Relaxed structures: MgSnPAs

In MgSnPAs, a fraction x of the Mg atoms was replaced by Cd. Every composition used one cell of 8 atoms with 2 of these sites, and the atoms and the lattice relaxed.

MgSnPAs (Cc), relaxed in LDA (VASP):
{"group": "Cc", "cell": {"a": 8.405, "b": 8.406, "c": 7.15, "beta": 125.7}, "sites": [["As", "4a", 0.3688, 0.3778, 0.7506], ["Mg", "4a", 0.4991, 0.3663, 0.5002], ["P", "4a", 0.3677, 0.1227, 0.2494], ["Sn", "4a", 0.4886, 0.1218, 0.9999]]}

MgSnPAs (Cc), relaxed in revPBE0 (VASP):
{"group": "Cc", "cell": {"a": 8.503, "b": 8.505, "c": 7.219, "beta": 125.74}, "sites": [["As", "4a", 0.3667, 0.3753, 0.7504], ["Mg", "4a", 0.4993, 0.367, 0.5001], ["P", "4a", 0.3698, 0.1211, 0.2496], ["Sn", "4a", 0.4884, 0.1212, 0]]}

MgCdSn2P2As2 (P1), relaxed in PBEsol (our DFT code):
8
Lattice="4.2355 -4.2367 0.0009 4.2352 4.2365 -0.004 -4.1998 -0.0033 5.8558" pbc="T T T"
Sn 4.334 1.035 -0.001
As 0.066 -1.048 1.474
P 4.299 -1.019 1.474
Sn 2.233 -1.034 2.928
Mg 2.137 3.088 2.923
As -2.015 1.03 4.371
P 2.19 1.028 4.389
Cd 0.044 -3.094 5.853

MgCdSn2P2As2 (P1), relaxed in r2SCAN (our DFT code):
8
Lattice="4.255 -4.2559 -0.0016 4.2548 4.2558 -0.0027 -4.2201 -0.0006 5.8727" pbc="T T T"
Sn 4.353 1.036 -0.001
As 0.071 -1.074 1.484
P 4.317 -1.015 1.484
Sn 2.243 -1.035 2.935
Mg 2.151 3.117 2.933
As -2.012 1.046 4.381
P 2.183 1.037 4.39
Cd 0.042 -3.115 5.869

MgCdSn2P2As2 (P1), relaxed in LDA (VASP):
8
Lattice="4.2054 -4.2065 -0.0004 4.2054 4.2064 -0.0053 -4.1719 -0.0033 5.8318" pbc="T T T"
Sn 4.302 1.028 -0.002
As 0.056 -1.035 1.469
P 4.276 -1.021 1.466
Sn 2.215 -1.027 2.914
Mg 2.123 3.071 2.91
As -2.01 1.017 4.352
P 2.18 1.031 4.368
Cd 0.044 -3.078 5.829

MgCdSn2P2As2 (P1), relaxed in revPBE0 (VASP):
8
Lattice="4.2707 -4.2716 -0.0001 4.2705 4.2714 -0.0012 -4.2336 -0.0007 5.8822" pbc="T T T"
Sn 4.37 1.037 0
As 0.078 -1.09 1.49
P 4.325 -1.007 1.49
Sn 2.253 -1.036 2.941
Mg 2.157 3.13 2.939
P 2.181 1.035 4.397
As -2.006 1.059 4.386
Cd 0.046 -3.131 5.88

CdSnPAs (Cc), relaxed in HSE06 (our DFT code):
{"group": "Cc", "cell": {"a": 8.54, "b": 8.543, "c": 7.258, "beta": 125.68}, "sites": [["As", "4a", 0.3647, 0.3741, 0.7506], ["Cd", "4a", 0.4998, 0.3653, 0.5003], ["P", "4a", 0.3714, 0.1187, 0.2493], ["Sn", "4a", 0.4882, 0.1217, 0.9998]]}

CdSnPAs (Cc), relaxed in LDA (VASP):
{"group": "Cc", "cell": {"a": 8.419, "b": 8.422, "c": 7.196, "beta": 125.49}, "sites": [["As", "4a", 0.3681, 0.3779, 0.7507], ["Cd", "4a", 0.4998, 0.3646, 0.5004], ["P", "4a", 0.3679, 0.1217, 0.2493], ["Sn", "4a", 0.4883, 0.1222, 0.9997]]}
